Relaxed structures: Cs2O

Hydrostatic pressure was applied to Cs2O. The atoms and the lattice relaxed at each pressure.

Cs2O (R-3m), relaxed in PBE+D3 (CP2K):
{"group": "R-3m", "cell": {"a": 4.258, "c": 20.245}, "sites": [["Cs", "6c", 0, 0, 0.2572], ["O", "3a", 0, 0, 0]]}

Cs2O (R-3m), at 0.5 GPa, relaxed in r2SCAN (VASP):
{"group": "R-3m", "cell": {"a": 4.175, "c": 19.506}, "sites": [["Cs", "6c", 0, 0, 0.2558], ["O", "3a", 0, 0, 0]]}

Cs2O (R-3m), at 0.5 GPa, relaxed in PBE+D3 (CP2K):
{"group": "R-3m", "cell": {"a": 4.222, "c": 19.559}, "sites": [["Cs", "6c", 0, 0, 0.2547], ["O", "3a", 0, 0, 0]]}

Cs2O (R-3m), at 1 GPa, relaxed in r2SCAN (VASP):
{"group": "R-3m", "cell": {"a": 4.146, "c": 19.159}, "sites": [["Cs", "6c", 0, 0, 0.2543], ["O", "3a", 0, 0, 0]]}

Cs2O (R-3m), at 1 GPa, relaxed in PBE+D3 (CP2K):
{"group": "R-3m", "cell": {"a": 4.19, "c": 19.197}, "sites": [["Cs", "6c", 0, 0, 0.2533], ["O", "3a", 0, 0, 0]]}

Cs2O (R-3m), at 1.5 GPa, relaxed in r2SCAN (VASP):
{"group": "R-3m", "cell": {"a": 4.119, "c": 18.929}, "sites": [["Cs", "6c", 0, 0, 0.2533], ["O", "3a", 0, 0, 0]]}

Cs2O (R-3m), at 1.5 GPa, relaxed in PBE+D3 (CP2K):
{"group": "R-3m", "cell": {"a": 4.159, "c": 18.953}, "sites": [["Cs", "6c", 0, 0, 0.2523], ["O", "3a", 0, 0, 0]]}
